Relaxed structures from a DFT study of interstitial N in Dy2O3 (Ia-3)

They can include metastable forms and reference structures, such as a clean host or a free molecule. Learned potentials proposed many of the starting structures, and made any amorphous part.

A periodic cell (Dy32NO48, atomic moments summing to 0.7 μB), relaxed in r2SCAN:
81
Lattice="0 0 -10.5989 0 10.5989 0 10.5989 0 0" pbc="T T T"
Dy 7.925 2.283 -10.556
Dy 2.63 2.949 -10.573
Dy -0.001 5.257 -10.56
Dy 7.976 7.606 -10.59
Dy 2.604 8.276 -10.551
Dy 10.567 10.564 -10.569
Dy 5.2 5.272 -10.499
Dy 5.274 10.581 -10.542
O 3.772 1.353 -9.497
O 6.757 3.913 -9.523
O 1.477 6.64 -9.507
O 9.072 9.174 -9.529
O 9.535 1.451 -9.189
O 1.045 3.753 -9.194
O 6.346 6.79 -9.238
O 4.221 9.076 -9.182
O 3.906 4.232 -9.069
O 9.209 6.317 -9.084
O 6.652 1.023 -9.043
O 1.326 9.53 -9.05
Dy 5.28 2.624 -8.248
Dy 10.577 7.907 -8.241
Dy 2.3 5.269 -7.915
Dy 7.598 5.278 -7.925
Dy 2.963 10.569 -7.904
Dy 8.268 10.552 -7.903
Dy 10.592 2.599 -7.581
Dy 5.293 7.933 -7.58
O 9.225 4.217 -6.797
O 3.935 6.311 -6.772
O 6.656 9.52 -6.756
O 1.349 1.003 -6.741
O 1.056 6.761 -6.652
O 4.216 1.493 -6.644
O 6.332 3.777 -6.641
O 9.514 9.052 -6.621
O 9.085 1.325 -6.318
O 1.512 3.881 -6.337
O 6.788 6.649 -6.322
O 3.796 9.207 -6.312
Dy 5.289 0.012 -5.28
Dy 2.634 2.278 -5.254
Dy 7.942 2.956 -5.297
Dy 0.031 5.259 -5.302
Dy 5.311 5.282 -5.253
Dy 2.647 7.581 -5.28
Dy 10.567 10.554 -5.26
Dy 7.907 8.243 -5.207
O 9.211 6.633 -4.324
O 6.789 1.374 -4.219
O 3.814 3.908 -4.216
O 1.482 9.186 -4.227
O 1.028 1.444 -3.892
O 9.598 3.724 -3.936
O 4.235 6.778 -3.899
O 6.255 9.187 -3.906
O 3.91 1.034 -3.759
O 6.709 4.223 -3.785
O 1.388 6.301 -3.785
O 9.192 9.51 -3.747
Dy 5.304 2.638 -2.955
Dy 0 7.898 -2.976
Dy 8.428 5.178 -2.697
Dy 2.976 5.27 -2.614
O 7.152 6.982 -2.579
Dy 2.277 10.576 -2.622
Dy 7.564 10.576 -2.609
Dy 0 2.583 -2.263
Dy 5.176 8.015 -2.303
N 6.584 6.22 -1.55
O 9.197 1.004 -1.454
O 1.366 4.202 -1.474
O 3.865 9.59 -1.418
O 6.324 1.481 -1.328
O 4.253 3.793 -1.32
O 9.597 6.723 -1.338
O 1.012 9.077 -1.342
O 1.471 1.333 -0.999
O 9.133 3.853 -1.002
O 3.726 6.662 -1.003
O 6.738 9.212 -0.973

A periodic cell (Dy32NO48, charge -1), relaxed in r2SCAN:
81
Lattice="0 0 -10.5989 0 10.5989 0 10.5989 0 0" pbc="T T T"
Dy 2.636 2.97 -10.586
Dy 5.315 5.27 -10.585
O 3.782 1.336 -9.558
O 1.475 6.658 -9.579
O 9.081 9.225 -9.57
O 6.807 3.892 -9.539
O 4.205 9.059 -9.268
O 9.509 1.512 -9.232
O 1.025 3.8 -9.233
O 6.347 6.774 -9.226
O 6.64 1.012 -9.134
O 3.92 4.227 -9.086
O 9.223 6.329 -9.112
O 1.351 9.535 -9.13
Dy 5.287 2.616 -8.298
Dy 10.591 7.94 -8.302
Dy 7.605 5.283 -7.952
Dy 2.963 10.557 -7.968
Dy 8.259 10.586 -7.971
Dy 2.288 5.302 -7.948
Dy 10.573 2.654 -7.619
Dy 5.257 7.921 -7.626
O 1.343 1.037 -6.833
O 9.211 4.248 -6.789
O 3.907 6.328 -6.795
O 6.63 9.544 -6.825
O 4.23 1.472 -6.69
O 6.347 3.765 -6.694
O 1.056 6.811 -6.699
O 9.516 9.093 -6.7
O 9.06 1.37 -6.38
O 1.473 3.917 -6.366
O 6.768 6.656 -6.375
O 3.784 9.204 -6.361
Dy 2.625 2.294 -5.319
Dy 7.931 2.974 -5.309
Dy 5.282 5.263 -5.323
Dy 10.579 5.301 -5.29
Dy 7.906 8.286 -5.322
Dy 5.263 10.573 -5.316
Dy 10.557 10.597 -5.328
Dy 2.63 7.592 -5.228
O 6.767 1.348 -4.271
O 3.813 3.87 -4.28
O 9.004 6.668 -4.281
O 1.433 9.269 -4.335
O 1.012 1.5 -3.95
O 9.522 3.778 -3.944
O 4.35 6.725 -3.942
O 6.308 9.095 -3.938
O 9.163 9.589 -3.854
O 3.89 1.019 -3.828
O 6.654 4.22 -3.809
N 1.302 6.265 -3.825
Dy 5.282 2.611 -3.015
Dy 10.517 7.958 -2.99
O 1.915 7.082 -2.752
Dy 8.271 5.284 -2.667
Dy 2.248 10.577 -2.68
Dy 7.576 10.584 -2.664
Dy 3.049 5.235 -2.61
Dy 10.592 2.655 -2.321
Dy 5.284 7.904 -2.307
O 9.203 1.048 -1.516
O 1.389 4.214 -1.47
O 6.675 6.31 -1.492
O 3.887 9.533 -1.536
O 6.316 1.464 -1.386
O 9.508 6.782 -1.381
O 0.947 9.199 -1.378
O 4.278 3.746 -1.347
O 1.482 1.379 -1.058
O 9.097 3.916 -1.056
O 6.775 9.201 -1.053
O 3.899 6.649 -0.959
Dy 2.588 8.25 -0.099
Dy 10.58 0.018 0
Dy 7.927 2.291 -0.022
Dy 0.007 5.299 -0.035
Dy 7.935 7.591 -0.002
Dy 5.258 10.563 -0.022

A periodic cell (Dy32NO48, charge -3), relaxed in r2SCAN:
81
Lattice="0 0 -10.5989 0 10.5989 0 10.5989 0 0" pbc="T T T"
Dy 7.953 2.229 -10.564
Dy 2.664 8.223 -10.579
Dy 0.009 10.524 -10.573
O 3.783 1.315 -9.558
O 1.497 6.601 -9.555
O 6.784 3.874 -9.531
O 9.121 9.138 -9.542
O 9.585 1.43 -9.206
O 1.051 3.742 -9.225
O 6.348 6.725 -9.217
O 4.269 9.045 -9.223
O 6.661 0.987 -9.092
O 3.924 4.2 -9.106
O 9.231 6.268 -9.074
O 1.388 9.462 -9.065
Dy 5.298 2.592 -8.275
Dy 10.591 7.897 -8.26
Dy 2.317 5.244 -7.946
Dy 7.609 5.207 -7.901
Dy 2.973 10.547 -7.936
Dy 8.293 10.517 -7.941
Dy 0.004 2.572 -7.602
Dy 5.31 7.882 -7.598
O 1.376 1.022 -6.787
O 9.244 4.186 -6.763
O 3.94 6.268 -6.787
O 6.652 9.489 -6.812
O 4.242 1.426 -6.69
O 6.319 3.736 -6.668
O 1.087 6.768 -6.685
O 9.537 9.063 -6.675
O 9.064 1.336 -6.495
O 1.525 3.885 -6.355
O 3.783 9.15 -6.379
O 6.783 6.586 -6.348
Dy 2.659 2.247 -5.306
Dy 5.339 5.218 -5.287
Dy 0.015 5.276 -5.306
Dy 2.655 7.566 -5.279
Dy 5.276 10.52 -5.297
Dy 7.992 8.241 -5.243
Dy 10.4 0.085 -5.072
Dy 8.091 2.827 -5.139
O 6.594 1.364 -4.36
O 9.103 6.577 -4.29
O 3.816 3.872 -4.247
O 1.539 9.179 -4.216
O 1.215 1.478 -3.881
O 9.675 3.955 -3.866
O 4.28 6.742 -3.917
O 6.289 9.067 -3.933
O 3.927 0.963 -3.792
O 9.147 1.447 -3.824
O 6.702 4.191 -3.767
O 1.423 6.273 -3.839
N 9.209 9.326 -3.749
Dy 5.29 2.575 -3.004
Dy 0.011 7.894 -2.974
Dy 7.763 0.074 -2.795
Dy 8.322 5.261 -2.651
Dy 2.991 5.24 -2.648
Dy 2.319 10.537 -2.643
Dy 10.45 2.461 -2.402
Dy 5.338 7.932 -2.296
O 1.381 4.228 -1.482
O 6.672 6.29 -1.483
O 3.94 9.498 -1.48
O 6.328 1.491 -1.356
O 4.244 3.753 -1.362
O 9.179 0.916 -1.269
O 9.557 6.712 -1.342
O 1.083 9.025 -1.324
O 1.469 1.303 -1.031
O 9.078 3.846 -1.032
O 3.814 6.615 -1.033
O 6.777 9.152 -0.979
Dy 2.616 2.933 -0.027
Dy 5.309 5.234 -0.002
Dy 10.597 5.21 -0.011
Dy 7.953 7.552 0
Dy 5.327 10.548 -0.022

A periodic cell (Dy32NO48, charge -2, atomic moments summing to 0.8 μB), relaxed in r2SCAN:
81
Lattice="0 0 -10.5989 0 10.5989 0 10.5989 0 0" pbc="T T T"
Dy 7.953 2.236 -10.561
Dy 5.309 5.236 -10.596
Dy 7.955 7.555 -10.596
Dy 2.67 8.224 -10.573
Dy 0.007 10.53 -10.562
O 3.782 1.313 -9.558
O 1.496 6.601 -9.557
O 6.786 3.877 -9.53
O 9.121 9.139 -9.537
O 9.582 1.438 -9.21
O 1.057 3.742 -9.222
O 6.348 6.729 -9.217
O 4.27 9.05 -9.22
O 6.658 0.99 -9.094
O 3.925 4.198 -9.106
O 9.231 6.266 -9.075
O 1.386 9.459 -9.063
Dy 5.3 2.596 -8.271
Dy 10.593 7.889 -8.263
Dy 8.285 10.524 -7.96
Dy 2.321 5.248 -7.95
Dy 7.615 5.204 -7.907
Dy 2.969 10.546 -7.939
Dy -0.001 2.591 -7.605
Dy 5.298 7.881 -7.608
O 1.364 1.016 -6.777
O 9.242 4.194 -6.757
O 3.946 6.271 -6.784
O 6.652 9.483 -6.807
O 4.236 1.423 -6.692
O 6.336 3.733 -6.657
O 1.081 6.765 -6.677
O 9.532 9.063 -6.666
O 9.074 1.333 -6.512
O 3.782 9.152 -6.375
O 1.512 3.899 -6.348
O 6.801 6.603 -6.342
Dy 2.667 2.269 -5.308
Dy 5.347 5.215 -5.284
Dy 0.008 5.28 -5.306
Dy 2.664 7.564 -5.283
Dy 7.939 8.244 -5.304
Dy 5.26 10.531 -5.299
Dy 10.474 0.084 -5.168
Dy 8.088 2.797 -5.142
O 6.585 1.361 -4.337
O 3.821 3.884 -4.251
O 9.121 6.668 -4.245
O 1.53 9.183 -4.213
O 1.226 1.478 -3.903
O 9.637 3.93 -3.889
O 4.28 6.742 -3.917
O 6.312 9.071 -3.933
O 3.928 0.976 -3.794
O 9.171 1.299 -3.841
O 6.706 4.192 -3.765
O 1.421 6.277 -3.828
N 9.217 9.348 -3.706
Dy 5.282 2.596 -3.003
Dy 0.09 7.858 -2.929
Dy 7.653 0.085 -2.732
Dy 2.992 5.232 -2.639
Dy 8.322 5.266 -2.646
Dy 2.332 10.554 -2.642
Dy 10.443 2.435 -2.414
Dy 5.33 7.92 -2.297
O 1.373 4.213 -1.493
O 6.679 6.295 -1.483
O 3.942 9.497 -1.478
O 6.323 1.485 -1.362
O 4.245 3.755 -1.361
O 9.161 0.9 -1.262
O 9.572 6.714 -1.336
O 1.088 9.03 -1.327
O 1.456 1.304 -1.041
O 9.075 3.844 -1.045
O 3.815 6.617 -1.035
O 6.787 9.168 -1.006
Dy 2.616 2.931 -0.03
Dy 0 5.198 -0.012
Dy 5.317 10.547 -0.011

A periodic cell (Dy32NO48, atomic moments summing to 0.8 μB), relaxed in r2SCAN:
81
Lattice="0 0 -10.5989 0 10.5989 0 10.5989 0 0" pbc="T T T"
Dy 2.637 2.962 -10.592
Dy 5.32 5.276 -10.576
O 3.793 1.343 -9.564
O 1.488 6.664 -9.564
O 9.09 9.217 -9.561
O 6.81 3.9 -9.539
O 1.027 3.808 -9.251
O 4.217 9.072 -9.266
O 9.518 1.508 -9.236
O 6.35 6.776 -9.226
O 6.651 1.021 -9.136
O 3.92 4.228 -9.088
O 9.235 6.322 -9.127
O 1.358 9.532 -9.126
Dy 5.294 2.622 -8.299
Dy 10.586 7.94 -8.308
Dy 2.293 5.289 -7.965
Dy 7.606 5.289 -7.965
Dy 2.969 10.576 -7.986
Dy 8.269 10.594 -7.976
Dy 10.581 2.649 -7.636
Dy 5.279 7.931 -7.647
O 1.353 1.044 -6.841
O 9.211 4.256 -6.797
O 3.912 6.342 -6.81
O 6.634 9.547 -6.833
O 4.234 1.472 -6.693
O 6.339 3.788 -6.684
O 1.042 6.792 -6.65
O 9.529 9.093 -6.7
O 9.084 1.373 -6.374
O 1.465 3.925 -6.363
O 6.772 6.663 -6.372
O 3.773 9.203 -6.364
Dy 10.579 0.001 -5.345
Dy 2.632 2.298 -5.324
Dy 7.93 2.975 -5.311
Dy 5.288 5.281 -5.324
Dy 10.532 5.283 -5.346
Dy 2.666 7.627 -5.334
Dy 7.903 8.298 -5.337
Dy 5.273 10.585 -5.317
O 6.77 1.357 -4.283
O 3.833 3.873 -4.294
O 9.027 6.681 -4.277
O 1.446 9.2 -4.273
O 1.028 1.482 -3.959
O 9.538 3.8 -3.951
O 4.225 6.767 -3.932
O 6.308 9.091 -3.947
O 9.154 9.632 -3.874
O 3.904 1.018 -3.83
O 6.655 4.235 -3.819
N 1.292 6.28 -3.717
Dy 5.297 2.604 -3.023
Dy 10.449 8.047 -2.99
Dy 8.266 5.293 -2.665
Dy 2.268 10.586 -2.669
Dy 7.571 10.597 -2.663
Dy 3.12 5.189 -2.587
O 1.575 6.741 -2.469
Dy 10.598 2.638 -2.329
Dy 5.288 7.92 -2.309
O 9.206 1.039 -1.515
O 1.409 4.179 -1.51
O 6.663 6.314 -1.498
O 3.896 9.529 -1.531
O 6.328 1.473 -1.39
O 9.486 6.804 -1.392
O 0.965 9.189 -1.382
O 4.3 3.738 -1.344
O 1.485 1.367 -1.055
O 9.111 3.924 -1.068
O 6.777 9.206 -1.063
O 3.893 6.649 -0.979
Dy 0.028 5.319 -0.073
Dy 2.607 8.261 -0.073
Dy 10.585 0.014 -0.002
Dy 7.939 2.302 -0.024
Dy 7.935 7.597 -0.005
Dy 5.274 10.575 -0.022

A periodic cell (Dy64NO96, charge -3), relaxed in r2SCAN:
161
Lattice="-10.5989 -10.5989 0 -10.5989 0 -10.5989 0 -10.5989 -10.5989" pbc="T T T"
Dy -10.595 -10.608 -21.177
O -12.096 -11.993 -20.117
O -14.85 -14.415 -19.821
O -17.275 -16.946 -19.71
Dy -13.584 -15.932 -18.513
Dy -12.903 -10.603 -18.542
Dy -15.9 -13.254 -18.21
Dy -10.6 -7.952 -18.197
O -17.264 -14.858 -17.397
O -14.527 -11.65 -17.396
O -9.236 -9.562 -17.392
O -16.988 -19.695 -17.293
O -14.869 -17.389 -17.275
O -11.64 -12.099 -17.26
O -19.69 -17.278 -16.958
O -14.395 -14.523 -16.937
O -12.099 -9.235 -16.92
Dy -15.868 -15.925 -15.898
Dy -10.597 -15.854 -15.91
Dy -18.566 -13.576 -15.885
Dy -13.252 -12.894 -15.897
Dy -10.597 -10.598 -15.896
Dy -5.326 -10.613 -15.898
Dy -7.953 -8.294 -15.899
Dy -10.59 -5.309 -15.895
Dy -13.12 -18.309 -15.751
O -14.627 -19.766 -14.956
O -17.4 -17.266 -14.859
O -12.091 -14.453 -14.853
O -9.101 -11.962 -14.851
O -14.39 -9.232 -14.857
O -11.545 -17.146 -14.467
O -16.934 -14.396 -14.524
O -14.849 -12.095 -14.519
O -9.573 -9.101 -14.526
O -11.637 -6.83 -14.525
O -14.511 -16.935 -14.369
O -19.798 -14.903 -14.445
O -9.211 -14.812 -14.397
O -11.968 -11.62 -14.397
O -6.736 -9.552 -14.402
Dy -15.913 -18.56 -13.602
Dy -10.595 -13.237 -13.589
Dy -13.433 -21.071 -13.396
Dy -18.202 -15.894 -13.256
Dy -12.89 -15.868 -13.251
Dy -13.592 -10.596 -13.246
Dy -8.299 -10.596 -13.244
Dy -12.902 -5.307 -13.247
Dy -10.746 -18.665 -13.011
Dy -15.899 -13.249 -12.902
Dy -5.267 -13.206 -12.908
Dy -10.6 -7.952 -12.9
O -9.227 -16.925 -12.089
O -14.534 -14.833 -12.076
O -17.25 -11.651 -12.083
O -6.683 -11.635 -12.092
O -11.97 -9.563 -12.104
O -9.231 -6.34 -12.098
O -11.639 -14.386 -11.962
O -9.552 -12.097 -11.966
O -14.849 -9.102 -11.976
O -6.366 -6.777 -11.963
O -12.022 -20.207 -11.858
O -20.124 -12.108 -11.926
O -4.283 -9.044 -11.949
O -11.651 -3.842 -11.95
O -12.134 -17.268 -11.633
O -17.394 -14.524 -11.639
O -6.793 -14.525 -11.638
O -14.394 -11.966 -11.638
O -3.833 -11.983 -11.595
O -9.101 -9.223 -11.643
O -12.091 -6.689 -11.641
Dy -7.988 -18.212 -10.632
Dy -10.6 -15.924 -10.621
Dy -13.247 -13.594 -10.589
Dy -18.543 -12.911 -10.589
Dy -7.944 -12.907 -10.592
Dy -15.901 -10.592 -10.594
Dy -10.598 -10.603 -10.594
Dy -5.275 -10.593 -10.629
Dy -13.249 -8.296 -10.597
Dy -2.653 -8.301 -10.57
Dy -7.948 -7.604 -10.596
Dy -10.608 -5.304 -10.591
Dy -5.295 -5.306 -10.601
Dy -13.252 -2.981 -10.614
O -9.105 -14.529 -9.556
O -12.084 -11.976 -9.583
O -17.404 -9.228 -9.574
O -14.396 -6.673 -9.557
O -9.102 -3.937 -9.558
O -6.811 -9.221 -9.54
O -3.825 -6.659 -9.526
O -11.624 -9.094 -9.279
O -9.563 -17.399 -9.225
O -14.86 -14.398 -9.224
O -16.928 -12.092 -9.226
O -6.349 -12.095 -9.225
O -1.044 -9.114 -9.156
O -9.543 -6.794 -9.23
O -11.975 -14.85 -9.094
O -9.228 -11.645 -9.1
O -3.936 -9.558 -9.08
O -14.534 -9.547 -9.118
O -6.675 -6.337 -9.098
O -11.967 -4.274 -9.086
O -9.214 -1.075 -9.068
Dy -10.613 -13.231 -8.267
Dy -5.306 -7.953 -8.289
Dy -15.895 -7.945 -8.279
Dy -10.599 -2.658 -8.289
Dy -8.291 -15.896 -7.955
Dy -18.208 -10.598 -7.957
Dy -12.917 -10.617 -7.951
Dy -7.63 -10.589 -7.928
Dy -8.29 -5.298 -7.943
Dy -2.995 -5.298 -7.938
Dy -10.601 -7.961 -7.613
Dy -5.29 -2.65 -7.593
O -14.554 -11.64 -6.813
O -9.22 -9.506 -6.793
O -1.377 -6.36 -6.799
O -11.951 -6.335 -6.765
O -6.671 -4.266 -6.785
O -9.555 -14.406 -6.677
O -11.678 -12.077 -6.695
O -6.321 -9.118 -6.672
O -4.262 -6.809 -6.662
O -9.519 -3.765 -6.682
O -12.139 -9.193 -6.525
O -3.825 -3.955 -6.357
O -6.831 -1.385 -6.377
O -6.788 -11.975 -6.349
O -9.09 -6.644 -6.34
Dy -5.302 -10.604 -5.301
Dy -7.941 -8.288 -5.306
Dy -2.65 -7.609 -5.295
Dy -5.294 -5.292 -5.286
Dy -7.934 -2.987 -5.292
Dy -13.209 -12.914 -5.248
Dy -10.802 -10.46 -5.079
O -1.511 -4.041 -4.288
O -9.059 -11.967 -4.214
O -6.783 -6.67 -4.247
O -4.324 -1.479 -3.95
O -9.367 -9.065 -3.88
O -6.336 -3.806 -3.921
N -11.993 -11.83 -3.753
O -6.614 -9.574 -3.793
O -12.051 -9.093 -3.842
O -3.921 -6.357 -3.799
Dy -10.594 -13.251 -2.971
Dy -5.298 -7.95 -2.992
Dy -8.276 -10.602 -2.647
Dy -7.619 -5.303 -2.645
O -3.929 -4.263 -1.503
O -6.344 -6.803 -1.373
O -9.134 -9.241 -1.03
Dy -5.298 -5.299 -0.003

A periodic cell (Dy64NO96, charge -1), relaxed in r2SCAN:
161
Lattice="-10.5989 -10.5989 0 -10.5989 0 -10.5989 0 -10.5989 -10.5989" pbc="T T T"
O -12.087 -11.966 -20.163
O -14.825 -14.406 -19.816
O -17.258 -16.959 -19.679
Dy -12.92 -10.595 -18.572
Dy -13.576 -15.895 -18.524
Dy -15.916 -13.249 -18.237
Dy -10.604 -7.939 -18.224
O -17.277 -14.852 -17.4
O -14.548 -11.64 -17.424
O -9.233 -9.537 -17.413
O -16.943 -19.709 -17.261
O -14.861 -17.389 -17.256
O -11.667 -12.085 -17.289
O -19.701 -17.262 -16.955
O -14.429 -14.515 -16.952
O -12.115 -9.213 -16.984
Dy -13.253 -18.205 -15.888
Dy -15.902 -15.891 -15.898
Dy -10.59 -15.876 -15.871
Dy -18.551 -13.589 -15.91
Dy -13.271 -12.893 -15.912
Dy -10.622 -10.582 -15.915
Dy -5.307 -10.607 -15.883
Dy -7.958 -8.289 -15.903
O -17.406 -17.266 -14.858
O -12.174 -14.518 -14.867
O -9.145 -11.908 -14.924
O -14.402 -9.233 -14.864
O -14.41 -19.826 -14.849
O -11.668 -17.41 -14.52
O -16.951 -14.396 -14.529
O -14.878 -12.089 -14.535
O -9.572 -9.077 -14.537
O -11.636 -6.792 -14.536
O -14.543 -16.944 -14.396
O -19.825 -14.851 -14.411
N -9.282 -14.934 -14.4
O -12.013 -11.594 -14.44
O -6.688 -9.548 -14.405
Dy -15.912 -18.551 -13.594
Dy -10.663 -13.221 -13.571
Dy -18.21 -15.895 -13.252
Dy -12.916 -15.896 -13.255
O -8.664 -14.097 -13.341
Dy -8.335 -10.6 -13.266
Dy -2.995 -10.602 -13.251
Dy -12.898 -5.301 -13.252
Dy -13.599 -10.598 -13.249
Dy -10.583 -18.535 -12.91
Dy -5.291 -13.283 -12.891
Dy -15.899 -13.248 -12.909
Dy -10.603 -7.94 -12.904
O -11.965 -20.149 -12.108
O -9.186 -16.986 -12.056
O -14.54 -14.856 -12.092
O -6.693 -11.653 -12.135
O -17.27 -11.646 -12.089
O -11.984 -9.537 -12.092
O -9.231 -6.326 -12.093
O -11.68 -14.399 -11.966
O -20.15 -12.099 -11.974
O -9.637 -11.972 -11.964
O -14.853 -9.116 -11.962
O -4.263 -9.107 -11.981
O -6.35 -6.791 -11.973
O -11.627 -3.803 -11.968
O -12.082 -17.27 -11.647
O -17.401 -14.522 -11.648
O -14.407 -11.977 -11.645
O -3.802 -11.974 -11.639
O -9.11 -9.191 -11.647
O -12.099 -6.667 -11.64
O -6.668 -14.539 -11.54
Dy -7.992 -12.937 -10.7
Dy -7.936 -18.226 -10.577
Dy -10.578 -15.888 -10.631
Dy -13.257 -13.589 -10.592
Dy -18.548 -12.905 -10.592
Dy -15.898 -10.606 -10.588
Dy -10.604 -10.563 -10.581
Dy -5.325 -10.614 -10.622
Dy -13.251 -8.29 -10.589
Dy -2.651 -8.293 -10.617
Dy -7.955 -7.594 -10.598
Dy -15.853 -5.321 -10.574
Dy -10.599 -5.299 -10.586
Dy -5.308 -5.296 -10.597
Dy -13.237 -2.992 -10.596
O -9.109 -14.525 -9.571
O -6.805 -9.228 -9.569
O -3.807 -6.674 -9.575
O -9.098 -3.926 -9.555
O -12.109 -11.961 -9.545
O -17.389 -9.248 -9.53
O -14.369 -6.688 -9.507
O -6.379 -12.113 -9.268
O -9.551 -17.388 -9.229
O -14.861 -14.405 -9.222
O -16.942 -12.108 -9.217
O -11.668 -9.078 -9.203
O -1.047 -9.099 -9.245
O -9.557 -6.794 -9.219
O -11.969 -14.857 -9.113
O -9.233 -11.653 -9.122
O -14.53 -9.568 -9.096
O -3.94 -9.562 -9.132
O -6.672 -6.341 -9.095
O -11.96 -4.249 -9.091
O -9.226 -1.04 -9.105
Dy -10.6 -13.245 -8.306
Dy -15.89 -7.961 -8.272
Dy -5.299 -7.958 -8.306
Dy -10.587 -2.645 -8.278
Dy -8.291 -15.892 -7.965
Dy -7.619 -10.613 -7.977
Dy -2.988 -5.307 -7.963
Dy -18.207 -10.615 -7.929
Dy -12.91 -10.596 -7.936
Dy -8.292 -5.285 -7.926
Dy -10.606 -7.936 -7.592
Dy -5.31 -2.662 -7.585
O -14.527 -11.647 -6.787
O -9.234 -9.563 -6.807
O -11.973 -6.341 -6.775
O -1.366 -6.334 -6.801
O -6.671 -4.26 -6.774
O -9.556 -14.397 -6.683
O -11.643 -12.099 -6.67
O -6.353 -9.106 -6.69
O -4.233 -6.82 -6.695
O -9.532 -3.783 -6.675
O -6.807 -11.972 -6.364
O -3.787 -3.939 -6.356
O -12.097 -9.229 -6.327
O -9.104 -6.677 -6.346
O -6.788 -1.38 -6.327
Dy -10.597 -15.896 -5.309
Dy -13.254 -12.91 -5.298
Dy -10.597 -10.601 -5.3
Dy -5.308 -10.598 -5.32
Dy -7.947 -8.295 -5.306
Dy -2.644 -7.611 -5.311
Dy -5.293 -5.326 -5.31
Dy -7.946 -2.994 -5.199
O -9.099 -11.974 -4.256
O -6.756 -6.721 -4.264
O -1.491 -3.926 -4.257
O -9.548 -9.106 -3.928
O -6.221 -3.864 -3.929
O -4.247 -1.496 -3.919
O -11.969 -11.646 -3.802
O -6.669 -9.575 -3.811
O -3.908 -6.366 -3.803
Dy -10.598 -13.249 -2.994
Dy -5.285 -7.971 -2.998
Dy -8.288 -10.601 -2.65
Dy -7.529 -5.354 -2.592
O -3.888 -4.271 -1.482
O -6.296 -6.842 -1.334
O -9.091 -9.239 -1.041
Dy -10.597 -10.597 -0.009
